Po3Se2S4 (P1)

Po3Se2S4 was modelled from TeSe2 (P1) by replacing Te by Po, then replacing 66.7% of the Se by S in an ordered pattern.

Method
Our DFT code relaxed the cell in r2SCAN+D3(BJ), with our DFT code's soft PAW datasets, plane waves to 600 eV, Gaussian smearing of 0.02 eV. A copy was also relaxed with the hybrid HSE06+D3(BJ) (our DFT code).

Computing times, on virtual CPUs of a shared AMD EPYC server
Method | k-points | One run
r2SCAN+D3(BJ) (our DFT code) | 4×4×4 | 2.6 min on 1 CPU
r2SCAN+D3(BJ) (VASP) | 4×4×4 | not given
SCAN (VASP) | 4×4×4 | not given
SCAN+rVV10 (VASP) | 4×4×4 | not given
r2SCANh (our DFT code) | 3×2×2 | 69 s on 2 CPUs
HSE06+D3(BJ) (our DFT code) | 3×3×3 | 2.8 min on 2 CPUs
One run is the wall time to compute the 9-atom cell from scratch, at fixed geometry with those k-points, plus any analysis of its bands, orbitals and charges, which differs between methods. Semilocal runs correct the energies, forces and stresses of HSE06+D3(BJ) (our DFT code) for a coarse k-mesh, and a single run's time leaves them out.

The formation energy's elemental references include the S8 molecule. Spin-orbit coupling splits the 6p bands of Po by 2 eV or more, so the gaps, masses and densities of states of a method without it are rough. HSE06+D3(BJ) (our DFT code): In tests on layered crystals, this functional made a layer's own lattice about 1% too small, and put the layers about 3% too close. The HSE06+D3(BJ) k-mesh is coarse, which can put its gap about 0.05 eV off.

Structure
The crystal is triclinic (P1). Its primitive cell in JSON:
{"lattice_angstrom": [[-3.9416, 5.1416, 0.243], [1.3867, 4.2708, 5.0455], [2.4926, 5.8242, -2.9488]], "species": ["S", "S", "S", "S", "Se", "Se", "Po", "Po", "Po"], "fractional": [[0.7992, 0.5349, 0.4126], [0.6961, 0.2577, 0.4993], [0.0292, 0.5746, 0.8399], [0.3729, 0.9088, 0.1625], [0.1288, 0.8841, 0.7288], [0.4676, 0.2206, 0.0584], [0.9185, 0.0649, 0.1192], [0.2482, 0.3951, 0.4579], [0.5856, 0.7247, 0.7908]]}

Properties
Method | Band gap (eV) | Formation energy (eV/atom) | Volume per atom (Å³)
r2SCAN+D3(BJ) | 1.09 | −0.065 | 27.84
HSE06+D3(BJ) | 1.32 | −0.075 | 25.67

In r2SCAN+D3(BJ) the gap is indirect; the valence edge is mainly S p and Se p. Local-orbital LDA in the program CP2K disagrees on the band gap, giving 0.54 eV. rVV10 in our DFT code disagrees on the band gap, giving 0.63 eV.

Stability
At 0 K, r2SCAN+D3(BJ) finds no imaginary vibration at the zone centre, though HSE06+D3(BJ) finds a vibration that is very soft or unstable. Its r2SCAN+D3(BJ) energy of mixing from PoSe2 and PoS2 in the C2/m structure is +7 meV/atom.